Crystal record: TaNbCN (P-6)

The starting structure is that of TaN (P-62m), with half of the N replaced by C and half of the Ta replaced by Nb in one ordered arrangement.

We optimised the atoms and lattice with plane-wave PBE in VASP, keeping the symmetry. For comparison we relaxed it with the machine-learned potential PET-OMat-S.

Computing times, on virtual CPUs of a shared server
Method | k-points | One run
PBE (VASP) | 7×7×5 | 1.8 min on 2 CPUs
r2SCAN (VASP) | 7×7×5 | 1.9 min on 6 CPUs
PET-OMat-S | n/a | under 1 s on 1 CPU
One run is the wall time to compute the 12-atom cell from scratch, at fixed geometry with those k-points, plus any analysis of its bands, orbitals and charges, which differs between methods.

The density of states is a broadened average over interpolated bands, and can be 20% or more from the value at the Fermi level itself. The formation energy's elemental references include diamond-cubic C.

Property | PBE | PET-OMat-S
Formation energy (eV/atom) | −0.713 | −0.697
Volume per atom (Å³) | 11.92 | 11.98
Bulk modulus (GPa) | n/a | 275
Density of states within 0.4 eV of E_F (states/eV per atom) | 0.37 | n/a

It has no band gap in PBE, and the states at the Fermi level are mainly Nb d and Ta d.

At 0 K, PET-OMat-S finds no imaginary vibration in a supercell of 48 atoms.

The crystal is hexagonal, P-6 (No. 174), with a = 5.279 Å, c = 5.925 Å. Its sites are C 3k (0.5995, 0.0000, 1/2); N 3j (0.0028, 0.6148, 0); Nb 2i (2/3, 1/3, 0.254), 1b (0, 0, 1/2); Ta 1a (0, 0, 0), 2h (1/3, 2/3, 0.253).